Relaxed structures: MgCuAl2

Shear strain was applied to MgCuAl2 between [100] and [010]. The strain is the decrease of the right angle between them, in hundredths of a radian. Only the atoms relaxed in the strained cells.

MgCuAl2 (Cmcm), +0.75% shear strain between [100] and [010], relaxed in PBE (GPAW):
{"group": "P2_1/m", "cell": {"a": 4.031, "b": 7.111, "c": 5.056, "beta": 113.07}, "sites": [["Al", "4f", 0.3557, 0.5549, 0.7122], ["Cu", "2e", 0.219, 0.25, 0.4393], ["Mg", "2e", 0.0656, 0.75, 0.1302]]}

MgCuAl2 (Cmcm), +1.5% shear strain between [100] and [010], relaxed in PBE (GPAW):
{"group": "P2_1/m", "cell": {"a": 4.032, "b": 7.111, "c": 5.042, "beta": 112.7}, "sites": [["Al", "4f", 0.3553, 0.5549, 0.7122], ["Cu", "2e", 0.2184, 0.25, 0.4393], ["Mg", "2e", 0.066, 0.75, 0.1302]]}

MgCuAl2 (Cmcm), +2.25% shear strain between [100] and [010], relaxed in PBE (GPAW):
{"group": "P2_1/m", "cell": {"a": 4.032, "b": 7.111, "c": 5.028, "beta": 112.34}, "sites": [["Al", "4f", 0.355, 0.5549, 0.7122], ["Cu", "2e", 0.2178, 0.25, 0.4392], ["Mg", "2e", 0.0665, 0.75, 0.1302]]}
